Relaxed structures: W2Ag2CuAl3

In W2Ag2CuAl3, every Ag atom was replaced by Ti, Ru or Rh. Each began in the structure of W2Ag2CuAl3, and the atoms and the lattice relaxed within its symmetry.

W2Ag2CuAl3 (P4mm), relaxed in LDA (VASP):
{"group": "P4mm", "cell": {"a": 3.763, "c": 8.28}, "sites": [["Ag", "2c", 0, 0.5, 0.7429], ["Al", "1b", 0.5, 0.5, 0.9934], ["Al", "2c", 0, 0.5, 0.2601], ["Cu", "1a", 0, 0, 0.5038], ["W", "1a", 0, 0, 0.0084], ["W", "1b", 0.5, 0.5, 0.4885]]}

W2Ag2CuAl3 (P4mm), relaxed in rMS-RPBEl (VASP):
{"group": "P4mm", "cell": {"a": 3.814, "c": 8.37}, "sites": [["Ag", "2c", 0, 0.5, 0.7435], ["Al", "1b", 0.5, 0.5, 0.9945], ["Al", "2c", 0, 0.5, 0.2602], ["Cu", "1a", 0, 0, 0.5002], ["W", "1a", 0, 0, 0.0091], ["W", "1b", 0.5, 0.5, 0.4888]]}

W2Ag2CuAl3 (P4mm), relaxed in LAK (VASP):
{"group": "P4mm", "cell": {"a": 3.838, "c": 8.582}, "sites": [["Ag", "2c", 0, 0.5, 0.7426], ["Al", "1b", 0.5, 0.5, 0.0087], ["Al", "2c", 0, 0.5, 0.258], ["Cu", "1a", 0, 0, 0.4971], ["W", "1a", 0, 0, 0.014], ["W", "1b", 0.5, 0.5, 0.4789]]}

W2Ag2CuAl3 (P4mm), relaxed in HSE12s+SOC (our DFT code):
{"group": "P4mm", "cell": {"a": 3.794, "c": 8.509}, "sites": [["Ag", "2c", 0, 0.5, 0.743], ["Al", "1b", 0.5, 0.5, 0.998], ["Al", "2c", 0, 0.5, 0.2589], ["Cu", "1a", 0, 0, 0.5023], ["W", "1a", 0, 0, 0.0138], ["W", "1b", 0.5, 0.5, 0.4822]]}

W2Ag2CuAl3 (P4mm), relaxed in vdW-DF-cx (SIESTA):
{"group": "P4mm", "cell": {"a": 3.813, "c": 8.379}, "sites": [["Ag", "2c", 0, 0.5, 0.7425], ["Al", "1b", 0.5, 0.5, 0.9962], ["Al", "2c", 0, 0.5, 0.2599], ["Cu", "1a", 0, 0, 0.5026], ["W", "1a", 0, 0, 0.0087], ["W", "1b", 0.5, 0.5, 0.4877]]}

W2Ti2CuAl3 (P4mm), relaxed in PBEsol (our DFT code):
{"group": "P4mm", "cell": {"a": 3.77, "c": 8.397}, "sites": [["Al", "1b", 0.5, 0.5, 0.9921], ["Al", "2c", 0, 0.5, 0.2604], ["Cu", "1a", 0, 0, 0.5013], ["Ti", "2c", 0, 0.5, 0.7395], ["W", "1a", 0, 0, 0.0096], ["W", "1b", 0.5, 0.5, 0.4972]]}

W2Ti2CuAl3 (P4mm), relaxed in LDA (VASP):
{"group": "P4mm", "cell": {"a": 3.737, "c": 8.353}, "sites": [["Al", "1b", 0.5, 0.5, 0.9912], ["Al", "2c", 0, 0.5, 0.2607], ["Cu", "1a", 0, 0, 0.5018], ["Ti", "2c", 0, 0.5, 0.7391], ["W", "1a", 0, 0, 0.0102], ["W", "1b", 0.5, 0.5, 0.4972]]}

W2Ti2CuAl3 (P4mm), relaxed in rMS-RPBEl (VASP):
{"group": "P4mm", "cell": {"a": 3.81, "c": 8.404}, "sites": [["Al", "1b", 0.5, 0.5, 0.9943], ["Al", "2c", 0, 0.5, 0.2605], ["Cu", "1a", 0, 0, 0.4996], ["Ti", "2c", 0, 0.5, 0.7395], ["W", "1a", 0, 0, 0.0082], ["W", "1b", 0.5, 0.5, 0.4977]]}

W2Ti2CuAl3 (P4mm), relaxed in LAK (VASP):
{"group": "P4mm", "cell": {"a": 3.831, "c": 8.471}, "sites": [["Al", "1b", 0.5, 0.5, 0.9949], ["Al", "2c", 0, 0.5, 0.2592], ["Cu", "1a", 0, 0, 0.4988], ["Ti", "2c", 0, 0.5, 0.7403], ["W", "1a", 0, 0, 0.0105], ["W", "1b", 0.5, 0.5, 0.4966]]}

W2Ti2CuAl3 (P4mm), relaxed in HSE06 (our DFT code):
{"group": "P4mm", "cell": {"a": 3.795, "c": 8.418}, "sites": [["Al", "1b", 0.5, 0.5, 0.9899], ["Al", "2c", 0, 0.5, 0.2607], ["Cu", "1a", 0, 0, 0.4986], ["Ti", "2c", 0, 0.5, 0.7393], ["W", "1a", 0, 0, 0.0106], ["W", "1b", 0.5, 0.5, 0.5009]]}

W2Ti2CuAl3 (P4mm), relaxed in HSE12s+SOC (our DFT code):
{"group": "P4mm", "cell": {"a": 3.803, "c": 8.381}, "sites": [["Al", "1b", 0.5, 0.5, 0.9901], ["Al", "2c", 0, 0.5, 0.2605], ["Cu", "1a", 0, 0, 0.4979], ["Ti", "2c", 0, 0.5, 0.74], ["W", "1a", 0, 0, 0.01], ["W", "1b", 0.5, 0.5, 0.5012]]}

W2Ru2CuAl3 (P4mm), relaxed in PBEsol (our DFT code):
{"group": "P4mm", "cell": {"a": 3.828, "c": 7.841}, "sites": [["Al", "1b", 0.5, 0.5, 0.9816], ["Al", "2c", 0, 0.5, 0.2595], ["Cu", "1a", 0, 0, 0.5025], ["Ru", "2c", 0, 0.5, 0.7435], ["W", "1a", 0, 0, 0.9854], ["W", "1b", 0.5, 0.5, 0.5247]]}

W2Ru2CuAl3 (P4mm), relaxed in LDA (VASP):
{"group": "P4mm", "cell": {"a": 3.797, "c": 7.83}, "sites": [["Al", "1b", 0.5, 0.5, 0.9807], ["Al", "2c", 0, 0.5, 0.2597], ["Cu", "1a", 0, 0, 0.5029], ["Ru", "2c", 0, 0.5, 0.7432], ["W", "1a", 0, 0, 0.9874], ["W", "1b", 0.5, 0.5, 0.5232]]}

W2Ru2CuAl3 (P4mm), relaxed in rMS-RPBEl (VASP):
{"group": "P4mm", "cell": {"a": 3.862, "c": 7.825}, "sites": [["Al", "1b", 0.5, 0.5, 0.9817], ["Al", "2c", 0, 0.5, 0.2597], ["Cu", "1a", 0, 0, 0.5012], ["Ru", "2c", 0, 0.5, 0.744], ["W", "1a", 0, 0, 0.983], ["W", "1b", 0.5, 0.5, 0.5267]]}

W2Ru2CuAl3 (P4mm), relaxed in LAK (VASP):
{"group": "P4mm", "cell": {"a": 3.902, "c": 7.835}, "sites": [["Al", "1b", 0.5, 0.5, 0.9876], ["Al", "2c", 0, 0.5, 0.258], ["Cu", "1a", 0, 0, 0.4956], ["Ru", "2c", 0, 0.5, 0.7453], ["W", "1a", 0, 0, 0.984], ["W", "1b", 0.5, 0.5, 0.5262]]}

W2Ru2CuAl3 (P4mm), relaxed in HSE06 (our DFT code):
{"group": "P4mm", "cell": {"a": 3.868, "c": 7.755}, "sites": [["Al", "1b", 0.5, 0.5, 0.9797], ["Al", "2c", 0, 0.5, 0.259], ["Cu", "1a", 0, 0, 0.5006], ["Ru", "2c", 0, 0.5, 0.7444], ["W", "1a", 0, 0, 0.9817], ["W", "1b", 0.5, 0.5, 0.5314]]}

W2Ru2CuAl3 (P4mm), relaxed in HSE12s+SOC (our DFT code):
{"group": "P4mm", "cell": {"a": 3.89, "c": 7.658}, "sites": [["Al", "1b", 0.5, 0.5, 0.9799], ["Al", "2c", 0, 0.5, 0.2587], ["Cu", "1a", 0, 0, 0.4995], ["Ru", "2c", 0, 0.5, 0.7453], ["W", "1a", 0, 0, 0.9795], ["W", "1b", 0.5, 0.5, 0.533]]}

W2Rh2CuAl3 (P4mm), relaxed in PBEsol (our DFT code):
{"group": "P4mm", "cell": {"a": 3.775, "c": 7.989}, "sites": [["Al", "1b", 0.5, 0.5, 0.9742], ["Al", "2c", 0, 0.5, 0.2601], ["Cu", "1a", 0, 0, 0.5033], ["Rh", "2c", 0, 0.5, 0.7445], ["W", "1a", 0, 0, 0.9955], ["W", "1b", 0.5, 0.5, 0.5176]]}

W2Rh2CuAl3 (P4mm), relaxed in LDA (VASP):
{"group": "P4mm", "cell": {"a": 3.751, "c": 7.956}, "sites": [["Al", "1b", 0.5, 0.5, 0.9735], ["Al", "2c", 0, 0.5, 0.2604], ["Cu", "1a", 0, 0, 0.5036], ["Rh", "2c", 0, 0.5, 0.7444], ["W", "1a", 0, 0, 0.9961], ["W", "1b", 0.5, 0.5, 0.517]]}

W2Rh2CuAl3 (P4mm), relaxed in rMS-RPBEl (VASP):
{"group": "P4mm", "cell": {"a": 3.798, "c": 8.012}, "sites": [["Al", "1b", 0.5, 0.5, 0.9735], ["Al", "2c", 0, 0.5, 0.2603], ["Cu", "1a", 0, 0, 0.5025], ["Rh", "2c", 0, 0.5, 0.745], ["W", "1a", 0, 0, 0.995], ["W", "1b", 0.5, 0.5, 0.5185]]}

W2Rh2CuAl3 (P4mm), relaxed in LAK (VASP):
{"group": "P4mm", "cell": {"a": 3.824, "c": 8.078}, "sites": [["Al", "1b", 0.5, 0.5, 0.978], ["Al", "2c", 0, 0.5, 0.2597], ["Cu", "1a", 0, 0, 0.4973], ["Rh", "2c", 0, 0.5, 0.7457], ["W", "1a", 0, 0, 0.9979], ["W", "1b", 0.5, 0.5, 0.5159]]}

W2Rh2CuAl3 (P4mm), relaxed in HSE06 (our DFT code):
{"group": "P4mm", "cell": {"a": 3.783, "c": 7.998}, "sites": [["Al", "1b", 0.5, 0.5, 0.9706], ["Al", "2c", 0, 0.5, 0.261], ["Cu", "1a", 0, 0, 0.5023], ["Rh", "2c", 0, 0.5, 0.7452], ["W", "1a", 0, 0, 0.9959], ["W", "1b", 0.5, 0.5, 0.5189]]}

W2Rh2CuAl3 (P4mm), relaxed in HSE12s+SOC (our DFT code):
{"group": "P4mm", "cell": {"a": 3.788, "c": 7.952}, "sites": [["Al", "1b", 0.5, 0.5, 0.9698], ["Al", "2c", 0, 0.5, 0.2606], ["Cu", "1a", 0, 0, 0.502], ["Rh", "2c", 0, 0.5, 0.7459], ["W", "1a", 0, 0, 0.9956], ["W", "1b", 0.5, 0.5, 0.5195]]}

W2Rh2CuAl3 (P4mm), relaxed in vdW-DF-cx (SIESTA):
{"group": "P4mm", "cell": {"a": 3.796, "c": 8.025}, "sites": [["Al", "1b", 0.5, 0.5, 0.977], ["Al", "2c", 0, 0.5, 0.2598], ["Cu", "1a", 0, 0, 0.503], ["Rh", "2c", 0, 0.5, 0.7444], ["W", "1a", 0, 0, 0.9944], ["W", "1b", 0.5, 0.5, 0.5174]]}

W2Rh2CuAl3 (P4mm), held on the lattice of W2Ag2CuAl3, relaxed in r2SCAN (our DFT code):
{"group": "P4mm", "cell": {"a": 3.801, "c": 8.387}, "sites": [["Al", "1b", 0.5, 0.5, 0.9651], ["Al", "2c", 0, 0.5, 0.2622], ["Cu", "1a", 0, 0, 0.5065], ["Rh", "2c", 0, 0.5, 0.7433], ["W", "1a", 0, 0, 0.9978], ["W", "1b", 0.5, 0.5, 0.5195]]}

W2Rh2CuAl3 (P4mm), held on the lattice of W2Ag2CuAl3, relaxed in PBEsol (our DFT code):
{"group": "P4mm", "cell": {"a": 3.79, "c": 8.341}, "sites": [["Al", "1b", 0.5, 0.5, 0.9652], ["Al", "2c", 0, 0.5, 0.2615], ["Cu", "1a", 0, 0, 0.5093], ["Rh", "2c", 0, 0.5, 0.7432], ["W", "1a", 0, 0, 0.9962], ["W", "1b", 0.5, 0.5, 0.5198]]}

W2Rh2CuAl3 (P4mm), held on the lattice of W2Ag2CuAl3, relaxed in LDA (VASP):
{"group": "P4mm", "cell": {"a": 3.763, "c": 8.28}, "sites": [["Al", "1b", 0.5, 0.5, 0.9652], ["Al", "2c", 0, 0.5, 0.2617], ["Cu", "1a", 0, 0, 0.5092], ["Rh", "2c", 0, 0.5, 0.7433], ["W", "1a", 0, 0, 0.9967], ["W", "1b", 0.5, 0.5, 0.519]]}

W2Rh2CuAl3 (P4mm), held on the lattice of W2Ag2CuAl3, relaxed in rMS-RPBEl (VASP):
{"group": "P4mm", "cell": {"a": 3.814, "c": 8.371}, "sites": [["Al", "1b", 0.5, 0.5, 0.9646], ["Al", "2c", 0, 0.5, 0.2617], ["Cu", "1a", 0, 0, 0.5083], ["Rh", "2c", 0, 0.5, 0.7437], ["W", "1a", 0, 0, 0.9954], ["W", "1b", 0.5, 0.5, 0.5209]]}

W2Rh2CuAl3 (P4mm), held on the lattice of W2Ag2CuAl3, relaxed in LAK (VASP):
{"group": "P4mm", "cell": {"a": 3.838, "c": 8.58}, "sites": [["Al", "1b", 0.5, 0.5, 0.9648], ["Al", "2c", 0, 0.5, 0.2619], ["Cu", "1a", 0, 0, 0.505], ["Rh", "2c", 0, 0.5, 0.7443], ["W", "1a", 0, 0, 0], ["W", "1b", 0.5, 0.5, 0.5178]]}

W2Rh2CuAl3 (P4mm), held on the lattice of W2Ag2CuAl3, relaxed in HSE06 (our DFT code):
{"group": "P4mm", "cell": {"a": 3.806, "c": 8.405}, "sites": [["Al", "1b", 0.5, 0.5, 0.9599], ["Al", "2c", 0, 0.5, 0.2632], ["Cu", "1a", 0, 0, 0.5084], ["Rh", "2c", 0, 0.5, 0.7437], ["W", "1a", 0, 0, 0.9962], ["W", "1b", 0.5, 0.5, 0.5217]]}

W2Rh2CuAl3 (P4mm), held on the lattice of W2Ag2CuAl3, relaxed in HSE12s+SOC (our DFT code):
{"group": "P4mm", "cell": {"a": 3.794, "c": 8.51}, "sites": [["Al", "1b", 0.5, 0.5, 0.9558], ["Al", "2c", 0, 0.5, 0.2634], ["Cu", "1a", 0, 0, 0.5099], ["Rh", "2c", 0, 0.5, 0.744], ["W", "1a", 0, 0, 0.997], ["W", "1b", 0.5, 0.5, 0.5224]]}
